Relaxed structures: Ag2CdSiSe2Te2

In Ag2CdSiSe2Te2, one Te atom in 8 was replaced by As or Bi. All runs used one cell of 32 atoms, in which the atoms and the lattice relaxed.

Ag2CdSiSe2Te2 (Fmm2), relaxed in r2SCAN:
{"group": "Fmm2", "cell": {"a": 8.495, "b": 8.75, "c": 12.307}, "sites": [["Ag", "8b", 0.25, 0.25, 0.4994], ["Cd", "4a", 0, 0, 0.767], ["Se", "8d", 0.2199, 0, 0.3805], ["Si", "4a", 0, 0, 0.2702], ["Te", "8c", 0, 0.2269, 0.1438]]}

As substituting for Te in Ag2CdSiSe2Te2 (Fmm2), 1 in 8, relaxed in r2SCAN:
32
Lattice="0 -8.6883 -0.0273 -8.3308 -4.3252 6.1912 -8.3308 4.3252 -6.1912" pbc="T T T"
Te -8.339 -2.372 -4.449
Te -8.462 2.376 -4.433
Cd -12.496 -4.457 -2.989
Si -8.342 -4.331 -2.866
Cd -4.165 -4.321 -2.905
Cd -8.355 -0.009 -2.896
Si -4.165 -0.018 -2.864
Si -12.496 0.092 -2.921
Se -6.489 -4.353 -1.492
Se -10.179 -4.295 -1.496
Se -6.011 -0.07 -1.487
Se -2.32 -0.07 -1.487
Se -14.327 0 -1.487
Se -10.665 0 -1.487
Ag -6.203 -6.564 -0.064
Ag -2.128 -6.564 -0.064
Ag -14.593 -6.505 -0.086
Ag -10.399 -6.505 -0.086
Ag -14.643 -2.145 0.038
Ag -10.349 -2.145 0.038
Ag -5.918 -2.251 0.094
Ag -2.413 -2.251 0.094
Te -8.322 -6.697 1.742
Te -12.496 -6.291 1.732
Te -4.165 -6.293 1.789
Te -12.496 -2.342 1.781
Te -8.2 -1.95 1.758
As -4.165 -2.353 1.913
Si -8.319 -8.656 3.325
Cd -8.306 -4.334 3.295
Se -10.173 -8.678 4.699
Se -6.483 -8.62 4.695

As substituting for Te in Ag2CdSiSe2Te2 (Fmm2), 1 in 8, relaxed in PBEsol:
32
Lattice="0 -8.627 -0.0259 -8.2562 -4.2954 6.0935 -8.2562 4.2954 -6.0935" pbc="T T T"
Te -8.264 -2.342 -4.396
Te -8.383 2.347 -4.388
Cd -12.384 -4.442 -2.934
Cd -4.128 -4.292 -2.85
Si -12.384 0.097 -2.888
Si -8.263 -4.305 -2.819
Cd -8.28 -0.004 -2.848
Si -4.128 -0.012 -2.823
Se -10.106 -4.268 -1.441
Se -6.409 -4.327 -1.428
Se -5.976 -0.063 -1.435
Se -2.28 -0.063 -1.435
Se -14.213 0.003 -1.436
Se -10.555 0.003 -1.436
Ag -14.463 -6.458 -0.084
Ag -10.306 -6.458 -0.084
Ag -6.148 -6.521 -0.059
Ag -2.108 -6.521 -0.059
Ag -14.51 -2.13 0.025
Ag -10.258 -2.13 0.025
Ag -5.9 -2.225 0.067
Ag -2.356 -2.225 0.067
Te -8.248 -6.638 1.698
Te -12.384 -6.262 1.685
Te -12.384 -2.308 1.725
Te -8.129 -1.949 1.706
Te -4.128 -6.274 1.752
As -4.128 -2.324 1.836
Cd -8.232 -4.299 3.246
Si -8.249 -8.6 3.274
Se -10.103 -8.623 4.666
Se -6.406 -8.564 4.652

Bi substituting for Te in Ag2CdSiSe2Te2 (Fmm2), 1 in 8, relaxed in r2SCAN:
32
Lattice="0 -8.8075 -0.0067 -8.3525 -4.399 6.2187 -8.3525 4.399 -6.2187" pbc="T T T"
Te -8.308 -2.448 -4.422
Te -8.582 2.374 -4.374
Cd -4.176 -4.379 -2.963
Cd -12.529 -4.482 -2.882
Cd -8.411 -0.067 -2.89
Si -12.529 0.01 -2.856
Si -4.176 0.04 -2.901
Si -8.394 -4.412 -2.842
Se -6.498 -4.476 -1.521
Se -6.033 0.085 -1.527
Se -2.32 0.085 -1.527
Se -10.183 -4.338 -1.412
Se -14.372 -0.043 -1.422
Se -10.686 -0.043 -1.422
Ag -6.264 -2.196 -0.252
Ag -2.089 -2.196 -0.252
Ag -14.592 -6.599 -0.098
Ag -10.465 -6.599 -0.098
Ag -6.236 -6.592 0.069
Ag -2.116 -6.592 0.069
Ag -14.784 -2.175 0.132
Ag -10.274 -2.175 0.132
Te -12.529 -2.376 1.741
Bi -4.176 -2.356 1.664
Te -8.397 -6.847 1.797
Te -12.529 -6.357 1.781
Te -8.123 -2.025 1.845
Te -4.176 -6.439 1.896
Cd -8.294 -4.466 3.329
Si -8.311 -8.811 3.377
Se -10.207 -8.875 4.698
Se -6.522 -8.737 4.807

Bi substituting for Te in Ag2CdSiSe2Te2 (Fmm2), 1 in 8, relaxed in PBEsol:
32
Lattice="0 -8.7344 -0.0096 -8.2489 -4.3604 6.1343 -8.2489 4.3604 -6.1343" pbc="T T T"
Te -8.174 -2.418 -4.383
Te -8.551 2.338 -4.339
Cd -4.124 -4.341 -2.924
Cd -8.313 -0.067 -2.856
Si -4.124 0.051 -2.875
Cd -12.373 -4.439 -2.812
Si -8.296 -4.382 -2.809
Si -12.373 0.008 -2.817
Se -6.399 -4.463 -1.472
Se -5.98 0.104 -1.485
Se -2.268 0.104 -1.485
Se -14.67 -4.286 -1.352
Se -10.077 -4.286 -1.352
Se -14.211 -0.054 -1.364
Se -10.535 -0.054 -1.364
Ag -6.156 -2.183 -0.325
Ag -2.093 -2.183 -0.325
Ag -14.396 -6.542 -0.128
Ag -10.35 -6.542 -0.128
Ag -6.178 -6.547 0.087
Ag -2.071 -6.547 0.087
Ag -14.639 -2.155 0.163
Ag -10.107 -2.155 0.163
Bi -4.124 -2.313 1.627
Te -12.373 -6.312 1.732
Te -12.373 -2.332 1.68
Te -8.324 -6.778 1.751
Te -7.947 -2.022 1.796
Te -4.124 -6.403 1.855
Si -8.202 -8.742 3.325
Cd -8.185 -4.428 3.279
Se -10.099 -8.824 4.663
